Relaxed structures: VCrPt4

Films of VCrPt4 with (100) faces were cut to different thicknesses. Each has the bulk's composition, and bare surfaces. Indices refer to the conventional cell of the ordered crystal (C2/m). The in-plane lattice was held at the bulk's, and all atoms relaxed.

The (100) surface of VCrPt4 (C2/m), 4.2 Å film, spin-polarized, not the ground state, relaxed in PBE:
6
Lattice="7.6076 0 0 0 2.7468 0 0 0 15.7153" pbc="T T F"
Pt 0.122 0 6.471
Pt 3.68 0 6.471
V 1.901 1.373 7.858
Cr 5.705 1.373 7.858
Pt 0.122 0 9.244
Pt 3.68 0 9.244

The (100) surface of VCrPt4 (C2/m), 8.4 Å film, spin-polarized, not the ground state, relaxed in PBE:
12
Lattice="7.6076 0 0 0 2.7468 0 0 0 19.9108" pbc="T T F"
Pt 0.4 0 6.402
Pt 3.519 0 6.485
Cr 5.657 1.373 7.565
V 1.899 1.373 8.054
Pt 7.445 0 9.051
Pt 3.899 0 9.238
Pt 1.805 1.373 10.673
Pt 5.866 1.373 10.86
V 3.805 0 11.857
Cr 0.046 0 12.345
Pt 2.184 1.373 13.425
Pt 5.303 1.373 13.508

The (100) surface of VCrPt4 (C2/m), 12.6 Å film, spin-polarized, not the ground state, relaxed in PBE:
18
Lattice="7.6076 0 0 0 2.7468 0 0 0 24.1063" pbc="T T F"
Pt 0.219 0 6.482
Pt 3.589 0 6.487
Cr 5.7 1.373 7.697
V 1.902 1.373 7.972
Pt 3.862 0 9.212
Pt 7.546 0 9.192
Pt 1.896 1.373 10.657
Pt 5.717 1.373 10.771
V 3.802 0 12.053
Cr 7.606 0 12.053
Pt 1.888 1.373 13.336
Pt 5.708 1.373 13.449
Pt 0.059 0 14.914
Pt 3.742 0 14.895
V 5.703 1.373 16.134
Cr 1.904 1.373 16.409
Pt 4.015 0 17.62
Pt 7.386 0 17.624

The (100) surface of VCrPt4 (C2/m), 16.8 Å film, spin-polarized, not the ground state, relaxed in PBE:
24
Lattice="7.6076 0 0 0 2.7468 0 0 0 28.3018" pbc="T T F"
Pt 0.209 0 6.487
Pt 3.592 0 6.484
Cr 5.699 1.373 7.703
V 1.903 1.373 7.967
Pt 3.852 0 9.21
Pt 7.555 0 9.198
Pt 1.899 1.373 10.676
Pt 5.709 1.373 10.761
Cr 0.005 0 12.033
V 3.8 0 12.05
Pt 1.876 1.373 13.372
Pt 5.726 1.373 13.434
Pt 0.022 0 14.929
Pt 3.78 0 14.868
Cr 1.893 1.373 16.269
V 5.705 1.373 16.252
Pt 3.796 0 17.541
Pt 7.607 0 17.625
Pt 1.95 1.373 19.104
Pt 5.653 1.373 19.092
V 7.603 0 20.335
Cr 3.807 0 20.599
Pt 1.689 1.373 21.815
Pt 5.914 1.373 21.818
